Relaxed structures: Li2LuO6I

In Li2LuO6I at 8 GPa, every I atom was replaced by Cl or Br. Each began in the structure of Li2LuO6I, and the atoms and the lattice relaxed at 8 GPa within its symmetry.

Li2LuO6I (R-3), at 8 GPa, relaxed in vdW-DF2 (SIESTA):
{"group": "R-3", "cell": {"a": 5.236, "c": 14.856}, "sites": [["I", "3b", 0, 0, 0.5], ["Li", "6c", 0, 0, 0.205], ["Lu", "3a", 0, 0, 0], ["O", "18f", 0.0102, 0.6907, 0.5752]]}

Li2LuO6Cl (R-3), at 8 GPa, relaxed in r2SCAN (our DFT code):
{"group": "R-3", "cell": {"a": 4.769, "c": 14.123}, "sites": [["Cl", "3b", 0, 0, 0.5], ["Li", "6c", 0, 0, 0.1936], ["Lu", "3a", 0, 0, 0], ["O", "18f", 0.0186, 0.7264, 0.5676]]}

Li2LuO6Cl (R-3), at 8 GPa, relaxed in PBEsol (our DFT code):
{"group": "R-3", "cell": {"a": 4.769, "c": 14.058}, "sites": [["Cl", "3b", 0, 0, 0.5], ["Li", "6c", 0, 0, 0.1944], ["Lu", "3a", 0, 0, 0], ["O", "18f", 0.0201, 0.7269, 0.5679]]}

Li2LuO6Cl (R-3), at 8 GPa, relaxed in vdW-DF2 (SIESTA):
{"group": "R-3", "cell": {"a": 4.945, "c": 14.629}, "sites": [["Cl", "3b", 0, 0, 0.5], ["Li", "6c", 0, 0, 0.1939], ["Lu", "3a", 0, 0, 0], ["O", "18f", 0.0096, 0.2989, 0.5703]]}

Li2LuO6Br (R-3), at 8 GPa, relaxed in r2SCAN (our DFT code):
{"group": "R-3", "cell": {"a": 4.888, "c": 14.383}, "sites": [["Br", "3b", 0, 0, 0.5], ["Li", "6c", 0, 0, 0.1949], ["Lu", "3a", 0, 0, 0], ["O", "18f", 0.0164, 0.7127, 0.5703]]}

Li2LuO6Br (R-3), at 8 GPa, relaxed in PBEsol (our DFT code):
{"group": "R-3", "cell": {"a": 4.891, "c": 14.339}, "sites": [["Br", "3b", 0, 0, 0.5], ["Li", "6c", 0, 0, 0.1952], ["Lu", "3a", 0, 0, 0], ["O", "18f", 0.0172, 0.712, 0.5708]]}

Li2LuO6Br (R-3), at 8 GPa, relaxed in vdW-DF2 (SIESTA):
{"group": "R-3", "cell": {"a": 5.073, "c": 14.844}, "sites": [["Br", "3b", 0, 0, 0.5], ["Li", "6c", 0, 0, 0.1962], ["Lu", "3a", 0, 0, 0], ["O", "18f", 0.0092, 0.3109, 0.5728]]}
